Crystal record: GeSiSO3 (P1)

GeSiSO3 was built from GeSiO4 (I-4; itself made from SiO2 by substitution) by replacing 25% of the O by S in an ordered pattern.

Structure relaxed by r2SCAN in the program VASP. Also run on that structure: the hybrid HSE06@PBE (GPAW). Relaxed separately: PBEsol (Quantum ESPRESSO).

Computing times, on virtual CPUs of a shared server
Method | k-points | One run
r2SCAN (VASP) | 7×7×7 | not given
r2SCAN (GPAW) | 7×7×7 | 7.6 min on 8 CPUs
PBEsol (Quantum ESPRESSO) | 7×7×7 | not given
HSE06@PBE (GPAW) | 4×4×4 | 6.6 min on 2 CPUs
One run is the wall time to compute the 6-atom cell from scratch, at fixed geometry with those k-points, plus any analysis of its bands, orbitals and charges, which differs between methods.

The formation energy's elemental references include the S8 molecule.

data_GeSiSO3
_symmetry_space_group_name_H-M 'P1'
_symmetry_Int_Tables_number 1
_cell_length_a 4.895
_cell_length_b 5.08
_cell_length_c 5.39
_cell_angle_alpha 115.18
_cell_angle_beta 91.01
_cell_angle_gamma 117.94
loop_
_atom_site_label
_atom_site_fract_x
_atom_site_fract_y
_atom_site_fract_z
S1 0.661 0.7667 0.6349
O1 0.3799 0.2347 0.9946
O2 0.9042 0.2407 0.2457
O3 0.0213 0.7477 0.1111
Si1 0.0234 0.012 0.0167
Ge1 0.7602 0.4982 0.247

Si has 3 O at 1.62 to 1.63 and 1 S at 2.13 Å; Ge has 3 O at 1.75 to 1.77 and 1 S at 2.17 Å.

At 0 K, the machine-learned potential MACE-MPA-0 finds no imaginary vibration in a supercell of 48 atoms. Its r2SCAN energy of mixing from GeSiO4 and GeSiS4 in the I-4 structure is +39 meV/atom.

Property | r2SCAN | HSE06@PBE | PBEsol
Band gap (eV) | 4.20 | 5.04 | 3.49
Formation energy (eV/atom) | −1.906 | n/a | −1.788
Volume per atom (Å³) | 17.19 | n/a | 17.14
Harmonic-mean electron mass (m_e) | 0.518 | n/a | 0.511

In r2SCAN the gap is indirect; the valence edge is mainly S p and O p.